Relaxed structures: CdHg2Zn2Te5

Films of CdHg2Zn2Te5 with (010) faces were cut to different thicknesses. Each has the bulk's composition, and bare surfaces. Indices refer to the conventional cell of the ordered crystal (Cm). On the hexagonal axes of the simpler crystal in which Zn and Cd aren't told apart, (010) is of the type {11-20}. The in-plane lattice was held at the bulk's, and all atoms relaxed.

CdHg2Zn2Te5 (R3m), relaxed in HSE06:
{"group": "R3m", "cell": {"a": 4.521, "c": 55.526}, "sites": [["Cd", "3a", 0, 0, 0.3011], ["Hg", "3a", 0, 0, 0.0995], ["Hg", "3a", 0, 0, 0.8979], ["Te", "3a", 0, 0, 0.0487], ["Te", "3a", 0, 0, 0.2502], ["Te", "3a", 0, 0, 0.4517], ["Te", "3a", 0, 0, 0.6531], ["Te", "3a", 0, 0, 0.8471], ["Zn", "3a", 0, 0, 0.4996], ["Zn", "3a", 0, 0, 0.7011]]}

The (010) surface of CdHg2Zn2Te5 (R3m), 4.5 Å film, relaxed in HSE06:
20
Lattice="18.6895 0.0042 0 -1.0955 7.754 0 0 0 15.2368" pbc="T T F"
Te 17.859 1.096 6.191
Te 13.388 5.583 6.152
Te 5.747 7.223 6.184
Te 9.929 2.487 6.396
Te 2.265 4.109 6.399
Zn 9.135 0.137 7.25
Zn 1.468 1.757 7.248
Cd 15.844 6.416 7.205
Hg 12.473 3.203 7.299
Hg 4.807 4.841 7.283
Hg 11.925 7.08 7.937
Hg 5.355 0.965 7.955
Cd 16.392 2.539 8.032
Zn 8.588 4.014 7.987
Zn 0.92 5.634 7.99
Te 2.812 0.232 8.839
Te 9.382 6.364 8.841
Te 17.311 4.973 9.045
Te 13.936 1.706 9.084
Te 6.296 3.346 9.054

The (010) surface of CdHg2Zn2Te5 (R3m), 4.5 Å film, relaxed in PBEsol:
20
Lattice="18.5045 0.0068 0 -1.0835 7.6656 0 0 0 15.2368" pbc="T T F"
Te 13.267 5.524 6.141
Te 17.687 1.09 6.187
Te 5.702 7.149 6.177
Te 9.827 2.452 6.397
Te 2.233 4.052 6.4
Cd 15.689 6.35 7.217
Zn 9.043 0.132 7.262
Zn 1.445 1.733 7.263
Hg 12.352 3.172 7.309
Hg 4.757 4.792 7.289
Hg 5.298 0.959 7.949
Hg 11.81 7.005 7.927
Cd 16.231 2.517 8.019
Zn 8.501 3.965 7.975
Zn 0.904 5.566 7.975
Te 2.775 0.22 8.838
Te 9.286 6.284 8.839
Te 13.809 1.691 9.094
Te 6.244 3.316 9.061
Te 17.145 4.923 9.05

The (010) surface of CdHg2Zn2Te5 (R3m), 4.5 Å film, relaxed in r2SCAN:
20
Lattice="18.7003 0.0135 0 -1.0923 7.7305 0 0 0 15.2368" pbc="T T F"
Te 13.415 5.563 6.133
Te 17.88 1.11 6.185
Te 5.771 7.205 6.166
Te 9.928 2.48 6.412
Te 2.26 4.093 6.416
Cd 15.854 6.414 7.213
Zn 9.131 0.139 7.25
Zn 1.459 1.754 7.254
Hg 12.481 3.196 7.32
Hg 4.811 4.836 7.299
Hg 5.357 0.97 7.938
Hg 11.935 7.061 7.917
Cd 16.4 2.549 8.024
Zn 8.585 4.005 7.987
Zn 0.913 5.619 7.984
Te 2.806 0.228 8.822
Te 9.382 6.345 8.824
Te 13.961 1.697 9.103
Te 6.317 3.34 9.071
Te 17.333 4.976 9.052

The (010) surface of CdHg2Zn2Te5 (R3m), 6.7 Å film, relaxed in HSE06:
30
Lattice="18.6895 0.0042 0 -1.0955 7.754 0 0 0 17.4729" pbc="T T F"
Te 17.789 1.221 6.24
Te 13.174 5.829 6.202
Te 5.626 7.406 6.236
Te 9.759 2.611 6.438
Te 2.097 4.205 6.437
Hg 12.396 3.269 6.925
Hg 4.728 4.885 6.913
Cd 15.812 6.419 6.85
Zn 9.149 0.143 7.052
Zn 1.515 1.728 7.051
Te 2.854 0.218 8.737
Hg 5.758 0.572 8.736
Te 13.938 1.792 8.737
Cd 16.785 2.145 8.737
Te 6.237 3.384 8.737
Zn 8.896 3.679 8.736
Te 17.26 4.958 8.736
Zn 1.245 5.269 8.737
Te 9.383 6.386 8.736
Hg 12.307 6.725 8.736
Zn 9.149 0.143 10.421
Zn 1.515 1.729 10.422
Hg 12.396 3.269 10.548
Hg 4.728 4.885 10.56
Cd 15.812 6.419 10.623
Te 9.759 2.611 11.035
Te 2.097 4.205 11.036
Te 17.788 1.221 11.234
Te 5.626 7.406 11.237
Te 13.174 5.829 11.271

The (010) surface of CdHg2Zn2Te5 (R3m), 6.7 Å film, relaxed in PBEsol:
30
Lattice="18.5045 0.0068 0 -1.0835 7.6656 0 0 0 17.4729" pbc="T T F"
Te 17.624 1.217 6.25
Te 13.035 5.781 6.205
Te 5.58 7.334 6.24
Te 9.652 2.581 6.461
Te 2.054 4.154 6.459
Cd 15.637 6.365 6.902
Hg 12.274 3.243 6.973
Hg 4.668 4.84 6.957
Zn 9.046 0.147 7.107
Zn 1.494 1.71 7.112
Te 2.842 0.191 8.736
Hg 5.718 0.549 8.737
Te 13.833 1.763 8.737
Cd 16.654 2.105 8.736
Te 6.195 3.34 8.737
Zn 8.821 3.627 8.737
Te 17.098 4.897 8.736
Zn 1.233 5.2 8.736
Te 9.296 6.293 8.737
Hg 12.185 6.637 8.737
Zn 9.046 0.147 10.366
Zn 1.494 1.709 10.361
Hg 12.274 3.242 10.5
Hg 4.668 4.84 10.516
Cd 15.637 6.364 10.571
Te 9.652 2.581 11.013
Te 2.054 4.154 11.014
Te 17.624 1.217 11.223
Te 5.58 7.334 11.233
Te 13.036 5.781 11.268

The (010) surface of CdHg2Zn2Te5 (R3m), 6.7 Å film, relaxed in r2SCAN:
30
Lattice="18.7003 0.0135 0 -1.0923 7.7305 0 0 0 17.4729" pbc="T T F"
Te 17.82 1.229 6.234
Te 13.182 5.822 6.182
Te 5.653 7.388 6.22
Te 9.751 2.606 6.454
Te 2.081 4.192 6.452
Hg 4.715 4.881 6.937
Cd 15.811 6.419 6.868
Hg 12.392 3.266 6.952
Zn 9.142 0.153 7.084
Zn 1.509 1.73 7.087
Te 2.861 0.215 8.736
Hg 5.796 0.543 8.737
Te 13.973 1.786 8.736
Cd 16.822 2.136 8.736
Te 6.254 3.371 8.737
Zn 8.894 3.681 8.737
Te 17.276 4.954 8.736
Zn 1.237 5.262 8.736
Te 9.391 6.371 8.737
Hg 12.349 6.679 8.737
Zn 9.142 0.153 10.39
Zn 1.509 1.73 10.386
Hg 12.392 3.266 10.52
Hg 4.714 4.88 10.536
Cd 15.81 6.419 10.605
Te 9.751 2.606 11.019
Te 2.081 4.192 11.021
Te 17.82 1.228 11.238
Te 13.182 5.822 11.291
Te 5.653 7.388 11.254

The (010) surface of CdHg2Zn2Te5 (R3m), 8.9 Å film, relaxed in HSE06:
40
Lattice="18.6895 0.0042 0 -1.0955 7.754 0 0 0 19.7091" pbc="T T F"
Te 17.793 1.197 6.132
Te 13.237 5.757 6.075
Te 5.652 7.35 6.122
Te 9.758 2.629 6.443
Te 2.135 4.215 6.447
Cd 15.799 6.449 6.95
Zn 9.082 0.192 7.133
Zn 1.441 1.777 7.121
Hg 12.38 3.3 7.058
Hg 4.754 4.9 7.057
Hg 12.114 6.907 8.347
Hg 5.561 0.728 8.379
Cd 16.65 2.233 8.474
Zn 8.851 3.755 8.647
Zn 1.214 5.34 8.646
Te 2.771 0.277 8.801
Te 17.249 4.99 8.822
Te 9.324 6.445 8.804
Te 13.86 1.843 8.881
Te 6.21 3.423 8.893
Te 13.313 5.72 10.828
Te 5.662 7.3 10.817
Te 17.796 1.113 10.887
Te 9.872 2.568 10.906
Te 2.223 4.154 10.908
Zn 1.761 1.463 11.063
Zn 8.303 7.632 11.063
Cd 16.103 6.11 11.235
Hg 5.014 4.605 11.33
Hg 12.662 3.03 11.362
Zn 8.534 4.069 12.576
Zn 0.893 5.654 12.588
Hg 5.302 1.023 12.652
Hg 11.832 7.177 12.652
Cd 16.347 2.572 12.759
Te 2.683 0.338 13.262
Te 9.21 6.506 13.266
Te 13.785 1.88 13.634
Te 6.199 3.474 13.587
Te 17.245 5.074 13.577

The (010) surface of CdHg2Zn2Te5 (R3m), 8.9 Å film, relaxed in PBEsol:
40
Lattice="18.5045 0.0068 0 -1.0835 7.6656 0 0 0 19.7091" pbc="T T F"
Te 13.115 5.704 6.087
Te 5.609 7.275 6.132
Te 17.62 1.192 6.15
Te 9.641 2.603 6.485
Te 2.095 4.167 6.488
Cd 15.633 6.394 7.014
Hg 12.247 3.282 7.109
Hg 4.697 4.86 7.108
Zn 8.98 0.194 7.186
Zn 1.411 1.759 7.18
Hg 5.516 0.701 8.4
Hg 12.006 6.813 8.371
Cd 16.497 2.202 8.484
Zn 8.771 3.711 8.679
Zn 1.208 5.273 8.678
Te 2.743 0.261 8.817
Te 17.089 4.931 8.846
Te 9.233 6.363 8.821
Te 13.735 1.825 8.907
Te 6.161 3.382 8.917
Te 13.193 5.657 10.802
Te 5.619 7.215 10.792
Te 17.631 1.099 10.862
Te 9.775 2.53 10.889
Te 2.201 4.094 10.893
Zn 1.75 1.441 11.031
Zn 8.229 7.544 11.03
Cd 15.955 6.035 11.225
Hg 12.548 2.98 11.338
Hg 4.975 4.534 11.31
Zn 8.438 4.027 12.523
Zn 0.869 5.592 12.529
Hg 5.238 1.027 12.601
Hg 11.705 7.115 12.6
Cd 16.174 2.561 12.695
Te 2.636 0.334 13.221
Te 9.099 6.436 13.224
Te 13.657 1.871 13.622
Te 6.15 3.442 13.578
Te 17.078 5.025 13.558

The (010) surface of CdHg2Zn2Te5 (R3m), 8.9 Å film, relaxed in r2SCAN:
40
Lattice="18.7003 0.0135 0 -1.0923 7.7305 0 0 0 19.7091" pbc="T T F"
Te 13.271 5.721 6.042
Te 17.816 1.203 6.125
Te 5.683 7.32 6.095
Te 9.755 2.624 6.475
Te 2.134 4.202 6.476
Cd 15.805 6.447 6.979
Zn 1.425 1.78 7.147
Hg 12.384 3.294 7.115
Hg 4.759 4.895 7.105
Zn 9.07 0.2 7.155
Hg 5.553 0.747 8.321
Hg 12.107 6.918 8.265
Cd 16.664 2.225 8.467
Zn 8.855 3.747 8.667
Zn 1.218 5.324 8.664
Te 2.766 0.275 8.796
Te 17.275 4.98 8.832
Te 9.327 6.427 8.797
Te 13.883 1.837 8.929
Te 6.229 3.415 8.935
Te 13.337 5.702 10.78
Te 5.683 7.28 10.775
Te 17.821 1.115 10.877
Te 9.874 2.562 10.912
Te 2.22 4.141 10.914
Zn 1.764 1.458 11.045
Zn 8.309 7.612 11.042
Cd 16.118 6.09 11.242
Hg 12.653 3.053 11.444
Hg 5.007 4.612 11.389
Hg 5.305 1.029 12.604
Zn 8.524 4.066 12.554
Zn 0.879 5.645 12.562
Hg 11.838 7.159 12.595
Cd 16.351 2.582 12.73
Te 2.68 0.337 13.233
Te 9.209 6.489 13.235
Te 6.229 3.454 13.615
Te 17.27 5.068 13.584
Te 13.817 1.855 13.667
